Crystal record: Co2Ir4GaAl (P4/mmm)

Co2Ir4GaAl was derived from Fe2Ir4GaAl (P4/mmm) by replacing Fe by Co.

Method
VASP relaxed the cell in PBEsol, with PBE PAW potentials (Al, Co, Ga_d, Ir), a 500 eV cutoff, Gaussian smearing of 0.1 eV. A copy was also relaxed with the hybrid HSE06 (our DFT code).

Computing times, on virtual CPUs of a shared AMD EPYC server
Method | k-points | One run
PBEsol (VASP) | 9×9×6 | not given
r2SCAN+rVV10 (our DFT code) | 9×9×6 | 69 s on 1 CPU
HSE06 (our DFT code) | 7×7×5 | 58 s on 8 CPUs
One run is the wall time to compute the 8-atom cell from scratch, at fixed geometry with those k-points, plus any analysis of its bands, orbitals and charges, which differs between methods.

The anisotropy is the energy with the spins across an axis, as a mean over such directions, less that with them along it. Here that axis is the crystal's main axis of symmetry. It is the spin-orbit part alone, with no dipolar or shape energy, for a perfectly ordered crystal at 0 K, from the magnetic force theorem on a finer k-mesh than the one listed (in the first method, 15×15×11). In tests on 17 metals, PBEsol gave the measured sign for 16, but came within a factor of two for only 10. HSE06 tends to make a metal's bands too wide and its moments too large, so a GGA is often nearer to measurement. Bulk Co2Ir4GaAl was computed with parallel spins. At its relaxed geometry under PBEsol, one antiparallel start ends about 25 meV per magnetic atom higher, and no other order was tried.

Properties
Formation energy (eV/atom): PBEsol gives −0.207, HSE06 gives −0.579
Spin moment per atom (μB): PBEsol gives 0.69, HSE06 gives 0.58
Volume per atom (Å³): PBEsol gives 13.09, HSE06 gives 13.36
Magnetocrystalline anisotropy (positive for an easy axis), in meV/atom: PBEsol gives 0.052

It has no band gap in PBEsol, and the states at the Fermi level are mainly Co d and Ir d. It has none in HSE06 either. With levels on about a quarter more k-points along each axis than its usual fine mesh, PBEsol gives a magnetocrystalline anisotropy (positive for an easy axis) of 0.036 meV/atom. r2SCAN+rVV10 in our DFT code disagrees on the magnetocrystalline anisotropy (positive for an easy axis), giving −0.218 meV/atom. PBEsol+DMFT in the program w2dynamics has no result, as its Monte Carlo chains stayed in different states.

Stability
At 0 K, PBEsol in our DFT code finds no imaginary vibration at the zone centre.

Structure
The crystal is tetragonal (P4/mmm). Its primitive cell in JSON:
{"lattice_angstrom": [[4.1983, 0.0, 0.0], [0.0, 4.1983, 0.0], [0.0, 0.0, 5.9419]], "species": ["Al", "Co", "Co", "Ga", "Ir", "Ir", "Ir", "Ir"], "fractional": [[0.5, 0.5, 0.0], [0.0, 0.0, 0.0], [0.5, 0.5, 0.5], [0.0, 0.0, 0.5], [0.0, 0.5, 0.2488], [0.0, 0.5, 0.7512], [0.5, 0.0, 0.2488], [0.5, 0.0, 0.7512]]}